Relaxed structures: BaCrS2

Films of BaCrS2 were cut with (001) or (100) faces. Each has the bulk's composition, and bare surfaces. Indices refer to the conventional cell of the ordered crystal (P4/nmm). The in-plane lattice was held at the bulk's, and all atoms relaxed.

BaCrS2 (P4/nmm), spin-polarized, relaxed in r2SCAN:
{"group": "P4/nmm", "origin": 2, "cell": {"a": 4.616, "c": 9.156}, "sites": [["Ba", "2c", 0.25, 0.25, 0.6885], ["Cr", "2c", 0.25, 0.25, 0.0839], ["S", "2a", 0.25, 0.75, 0], ["S", "2c", 0.25, 0.25, 0.3488]]}

BaCrS2 (P4/nmm), spin-polarized, relaxed in r2SCAN+rVV10:
{"group": "P4/nmm", "origin": 2, "cell": {"a": 4.594, "c": 9.09}, "sites": [["Ba", "2c", 0.25, 0.25, 0.6898], ["Cr", "2c", 0.25, 0.25, 0.0846], ["S", "2a", 0.25, 0.75, 0], ["S", "2c", 0.25, 0.25, 0.3499]]}

The (001) surface of BaCrS2 (P4/nmm), 9.0 Å film, spin-polarized, relaxed in r2SCAN:
8
Lattice="4.6153 0 0 0 4.6153 0 0 0 19.2707" pbc="T T F"
S 2.308 0 6.453
Ba 0 2.308 6.875
Cr 2.308 0 8.852
S 0 0 9.635
S 2.308 2.308 9.635
Cr 0 2.308 10.419
Ba 2.308 0 12.396
S 0 2.308 12.818

The (001) surface of BaCrS2 (P4/nmm), 9.0 Å film, spin-polarized, relaxed in PBEsol:
8
Lattice="4.5327 0 0 0 4.5327 0 0 0 19.2707" pbc="T T F"
S 2.266 0 6.526
Ba 0 2.266 6.972
Cr 2.266 0 8.861
S 0 0 9.635
S 2.266 2.266 9.635
Cr 0 2.266 10.41
Ba 2.266 0 12.299
S 0 2.266 12.745

The (001) surface of BaCrS2 (P4/nmm), 9.0 Å film, spin-polarized, relaxed in r2SCAN+rVV10:
8
Lattice="4.5942 0 0 0 4.5942 0 0 0 19.2707" pbc="T T F"
S 2.297 0 6.46
Ba 0 2.297 6.894
Cr 2.297 0 8.851
S 0 0 9.635
S 2.297 2.297 9.635
Cr 0 2.297 10.419
Ba 2.297 0 12.377
S 0 2.297 12.81

The (100) surface of BaCrS2 (P4/nmm), 11.4 Å film, spin-polarized, relaxed in r2SCAN:
20
Lattice="4.6153 0 0 0 9.1557 0 0 0 22.0898" pbc="T T F"
S 2.308 8.81 6.259
Cr 0 0.867 6.508
S 0 3.239 6.642
Ba 0 6.309 6.691
S 0 0.023 8.735
Ba 2.308 2.887 8.718
Cr 2.308 8.472 8.66
S 2.308 6.023 8.801
S 2.308 0.009 11.045
Cr 0 0.786 11.045
S 0 3.199 11.045
Ba 0 6.318 11.045
S 2.308 6.023 13.289
S 0 0.023 13.355
Ba 2.308 2.887 13.372
Cr 2.308 8.472 13.43
S 0 3.239 15.448
Ba 0 6.309 15.399
Cr 0 0.867 15.582
S 2.308 8.81 15.831

The (100) surface of BaCrS2 (P4/nmm), 11.4 Å film, spin-polarized, relaxed in PBEsol:
20
Lattice="4.5327 0 0 0 8.9346 0 0 0 22.0898" pbc="T T F"
S 2.266 8.736 6.39
Cr 0 0.844 6.565
S 0 3.162 6.676
Ba 0 6.187 6.767
Ba 2.266 2.752 8.74
Cr 2.266 8.212 8.731
S 2.266 5.849 8.822
S 0 8.911 8.784
S 2.266 0.022 11.045
Cr 0 0.783 11.045
S 0 3.119 11.045
Ba 0 6.194 11.045
Ba 2.266 2.752 13.35
S 2.266 5.849 13.268
S 0 8.911 13.305
Cr 2.266 8.212 13.359
Ba 0 6.187 15.322
S 0 3.162 15.414
Cr 0 0.844 15.525
S 2.266 8.736 15.7

The (100) surface of BaCrS2 (P4/nmm), 11.4 Å film, spin-polarized, relaxed in r2SCAN+rVV10:
20
Lattice="4.5942 0 0 0 9.0911 0 0 0 22.0898" pbc="T T F"
S 2.297 8.753 6.27
Cr 0 0.855 6.506
S 0 3.218 6.652
Ba 0 6.268 6.705
S 0 0.027 8.74
Ba 2.297 2.851 8.733
Cr 2.297 8.408 8.668
S 2.297 5.973 8.814
S 2.297 0.01 11.045
Cr 0 0.787 11.045
S 0 3.188 11.045
Ba 0 6.293 11.045
S 0 0.027 13.35
S 2.297 5.973 13.276
Ba 2.297 2.851 13.357
Cr 2.297 8.408 13.422
S 0 3.218 15.438
Ba 0 6.268 15.385
Cr 0 0.855 15.584
S 2.297 8.753 15.82
